Relaxed structures: SrCaAuAl

Films of SrCaAuAl with (010) faces were cut to different thicknesses. Each has the bulk's composition, and bare surfaces. Indices refer to the conventional cell of the ordered crystal (Amm2). The in-plane lattice was held at the bulk's, and all atoms relaxed.

The (010) surface of SrCaAuAl (Amm2), 4.4 Å film, relaxed in r2SCAN:
8
Lattice="11.6283 0 0 0 4.5373 0 0 0 15.1753" pbc="T T F"
Sr 6.141 0 5.707
Ca 1.743 2.269 6.696
Al 9.586 0 7.191
Au 4.715 2.269 7.408
Au 10.529 2.269 7.767
Al 3.772 0 7.984
Ca 7.557 2.269 8.479
Sr 0.327 0 9.469

The (010) surface of SrCaAuAl (Amm2), 4.4 Å film, relaxed in PBEsol:
8
Lattice="11.5612 0 0 0 4.4857 0 0 0 15.1753" pbc="T T F"
Sr 6.129 0 5.757
Ca 1.734 2.243 6.689
Al 9.497 0 7.181
Au 4.696 2.243 7.406
Au 10.477 2.243 7.769
Al 3.716 0 7.994
Ca 7.514 2.243 8.486
Sr 0.349 0 9.418

The (010) surface of SrCaAuAl (Amm2), 6.5 Å film, relaxed in r2SCAN:
12
Lattice="11.6283 0 0 0 4.5373 0 0 0 17.3505" pbc="T T F"
Al 9.395 0 6.401
Sr 5.867 0 6.603
Ca 2.205 2.269 6.607
Au 10.537 2.269 6.616
Sr 0.003 0 8.675
Al 3.311 0 8.675
Au 4.672 2.269 8.675
Ca 8.375 2.269 8.675
Sr 5.867 0 10.747
Ca 2.205 2.269 10.744
Au 10.537 2.269 10.734
Al 9.395 0 10.95

The (010) surface of SrCaAuAl (Amm2), 6.5 Å film, relaxed in PBEsol:
12
Lattice="11.5612 0 0 0 4.4857 0 0 0 17.3505" pbc="T T F"
Al 9.304 0 6.468
Sr 5.827 0 6.623
Ca 2.2 2.243 6.643
Au 10.499 2.243 6.663
Sr 0.023 0 8.675
Al 3.292 0 8.675
Au 4.696 2.243 8.675
Ca 8.279 2.243 8.675
Sr 5.827 0 10.728
Ca 2.2 2.243 10.708
Au 10.499 2.243 10.687
Al 9.304 0 10.882

The (010) surface of SrCaAuAl (Amm2), 8.7 Å film, relaxed in r2SCAN:
16
Lattice="11.6283 0 0 0 4.5373 0 0 0 19.5258" pbc="T T F"
Sr 6.07 0 6.4
Al 9.595 0 6.397
Ca 1.884 2.269 6.473
Au 10.535 2.269 6.773
Al 3.309 0 8.226
Au 4.571 2.269 8.197
Ca 8.466 2.269 8.814
Sr 11.567 0 9.018
Sr 5.752 0 10.508
Ca 2.652 2.269 10.712
Al 9.124 0 11.3
Au 10.385 2.269 11.329
Au 4.72 2.269 12.753
Sr 0.256 0 13.126
Al 3.781 0 13.129
Ca 7.698 2.269 13.053

The (010) surface of SrCaAuAl (Amm2), 8.7 Å film, relaxed in PBEsol:
16
Lattice="11.5612 0 0 0 4.4857 0 0 0 19.5258" pbc="T T F"
Sr 5.996 0 6.444
Al 9.475 0 6.468
Ca 1.931 2.243 6.533
Au 10.517 2.243 6.81
Al 3.284 0 8.316
Au 4.584 2.243 8.254
Ca 8.375 2.243 8.795
Sr 11.512 0 9
Sr 5.732 0 10.525
Ca 2.594 2.243 10.731
Al 9.065 0 11.21
Au 10.365 2.243 11.272
Au 4.736 2.243 12.716
Ca 7.711 2.243 12.993
Sr 0.215 0 13.082
Al 3.695 0 13.058
